Relaxed structures: GaI2

In GaI2, one I atom in 16 (site 2 of 2) was replaced by Se or Br. All runs used one cell of 24 atoms, in which the atoms and the lattice relaxed.

GaI2 (C2), relaxed in PBEsol (our DFT code):
{"group": "C2", "cell": {"a": 10.648, "b": 8.084, "c": 6.966, "beta": 129.4}, "sites": [["Ga", "2a", 0, 0.9914, 0], ["Ga", "2b", 0, 0.4369, 0.5], ["I", "4c", 0.1762, 0.1629, 0.4019], ["I", "4c", 0.1808, 0.814, 0.9586]]}

GaI2 (C2), relaxed in r2SCAN (our DFT code):
{"group": "C2", "cell": {"a": 11.026, "b": 8.44, "c": 7.149, "beta": 128.5}, "sites": [["Ga", "2a", 0, 0.9955, 0], ["Ga", "2b", 0, 0.4112, 0.5], ["I", "4c", 0.1658, 0.1628, 0.3855], ["I", "4c", 0.1771, 0.8248, 0.9651]]}

GaI2 (C2), relaxed in r2SCAN+rVV10 (our DFT code):
{"group": "C2", "cell": {"a": 10.813, "b": 8.187, "c": 6.929, "beta": 129.15}, "sites": [["Ga", "2a", 0, 0.9913, 0], ["Ga", "2b", 0, 0.4303, 0.5], ["I", "4c", 0.1732, 0.1618, 0.4014], ["I", "4c", 0.1746, 0.8185, 0.9483]]}

Br substituting for I (site 2 of 2) in GaI2 (C2), 1 in 16, relaxed in HSE06 (our DFT code) (doubtful):
24
Lattice="-11.0408 -0.0595 0.1419 4.5084 8.6464 -5.7698 4.4166 -8.6462 -5.8434" pbc="T T T"
I 3.546 -2.997 -9.44
I -1.972 1.344 -9.341
Ga 6.693 3.499 -8.717
Ga 1.143 -0.891 -8.634
I 4.426 1.287 -7.962
I -1.303 -2.871 -7.852
I 0.964 -5.792 -5.941
I 1.101 2.806 -5.927
Ga -1.011 4.242 -5.751
I -4.432 7.124 -5.789
Ga -1.13 -4.333 -5.739
Br -4.546 -1.412 -5.667
I -3.228 -5.783 -5.585
I 2.478 -1.573 -5.646
Ga -6.511 -0.117 -5.631
I -3.095 2.769 -5.589
I 2.406 7.173 -5.613
I -0.94 -2.954 -3.573
I -6.422 1.341 -3.51
Ga 2.21 3.499 -2.925
Ga -3.325 -0.835 -2.843
I -0.155 1.384 -2.167
I -5.676 -2.979 -2.119
Ga -0.006 -0.018 -0.012

Br substituting for I (site 2 of 2) in GaI2 (C2), 1 in 16, relaxed in PBEsol (our DFT code):
24
Lattice="-10.5688 -0.0318 0.1833 4.3222 8.0936 -5.4361 4.2717 -8.0945 -5.4771" pbc="T T T"
I 3.435 -2.782 -8.687
I -1.844 1.297 -8.595
Ga 6.461 3.56 -8.197
Ga 1.141 -0.549 -8.092
I 4.26 1.223 -7.628
I -1.228 -2.651 -7.476
I 1.055 -5.535 -5.65
I 1.162 2.513 -5.668
I -4.139 6.569 -5.511
Ga 4.32 8.027 -5.456
Ga -1.043 -4.095 -5.362
Br -4.254 -1.428 -5.354
Ga -0.951 3.934 -5.377
I 2.279 -1.575 -5.205
Ga -6.217 -0.126 -5.248
I 2.213 6.598 -5.182
I -3.152 -5.518 -5.12
I -3.047 2.486 -5.126
I -0.871 -2.759 -3.174
I -6.13 1.284 -3.098
Ga 2.164 3.506 -2.778
Ga -3.144 -0.506 -2.642
I -0.142 1.302 -2.192
I -5.419 -2.767 -2.093

Br substituting for I (site 2 of 2) in GaI2 (C2), 1 in 16, relaxed in r2SCAN (our DFT code):
24
Lattice="-10.9409 -0.0553 0.0869 4.439 8.4259 -5.6048 4.3521 -8.4097 -5.6495" pbc="T T T"
I 3.436 -2.88 -9.095
I -2.018 1.347 -9.037
Ga 1.092 -0.775 -8.403
Ga 6.595 3.486 -8.446
I 4.377 1.271 -7.795
I -1.312 -2.758 -7.693
I 0.955 -5.673 -5.829
I 1.086 2.692 -5.822
I -4.399 6.894 -5.723
Ga -1.145 -4.225 -5.582
Br -4.518 -1.421 -5.581
Ga -1.029 4.122 -5.606
Ga 4.434 8.392 -5.623
Ga -6.481 -0.122 -5.51
I -3.252 -5.66 -5.382
I 2.388 -1.553 -5.415
I -3.123 2.663 -5.394
I 2.324 6.957 -5.398
I -0.971 -2.853 -3.407
I -6.399 1.334 -3.382
Ga -3.299 -0.739 -2.766
Ga 2.197 3.477 -2.842
I -0.129 1.36 -2.182
I -5.599 -2.886 -2.149

Br substituting for I (site 2 of 2) in GaI2 (C2), 1 in 16, relaxed in r2SCAN+rVV10 (our DFT code):
24
Lattice="-10.7549 -0.0468 0.092 4.3628 8.1582 -5.4121 4.2885 -8.1264 -5.4224" pbc="T T T"
I 3.394 -2.773 -8.655
I -1.971 1.318 -8.615
Ga 1.089 -0.567 -8.078
Ga 6.494 3.548 -8.135
I 4.29 1.244 -7.592
I -1.302 -2.645 -7.46
I 0.998 -5.529 -5.695
I 1.112 2.56 -5.689
I -4.289 6.615 -5.598
Br -4.426 -1.444 -5.458
Ga -1.107 -4.115 -5.365
Ga -1.007 3.966 -5.395
Ga 4.357 8.086 -5.433
Ga -6.375 -0.134 -5.309
I -3.218 -5.527 -5.087
I 2.282 -1.523 -5.127
I -3.109 2.534 -5.109
I 2.235 6.686 -5.129
I -0.928 -2.769 -3.185
I -6.276 1.299 -3.174
Ga -3.224 -0.562 -2.657
Ga 2.176 3.523 -2.732
I -0.126 1.306 -2.184
I -5.503 -2.789 -2.131

Br substituting for I (site 2 of 2) in GaI2 (C2), 1 in 16, relaxed in vdW-DF-C09 (SIESTA) (doubtful):
24
Lattice="-10.3772 -0.0348 -0.0419 4.1342 8.0596 -5.0739 4.08 -8.0264 -5.0656" pbc="T T T"
I 3.09 -2.819 -7.942
I -2.089 1.173 -7.939
Ga -4.171 3.848 -7.677
Ga 0.993 -0.151 -7.645
I 4.085 1.178 -7.295
I -1.26 -2.738 -7.249
I 1.06 -5.531 -5.488
I 1.145 2.506 -5.461
I -4.059 6.507 -5.479
Br -4.228 -1.512 -5.386
Ga -1.119 -4.166 -5.083
Ga -6.224 -0.207 -5.118
Ga -1.056 3.857 -5.107
Ga 4.128 7.906 -5.075
I -3.314 -5.523 -4.723
I 1.95 -1.515 -4.701
I -3.26 2.514 -4.721
I 1.926 6.554 -4.718
I -6.165 1.165 -2.899
I -0.99 -2.845 -2.844
Ga -3.103 -0.192 -2.619
Ga -8.3 3.863 -2.58
I -5.263 -2.843 -2.253
I -0.068 1.205 -2.223
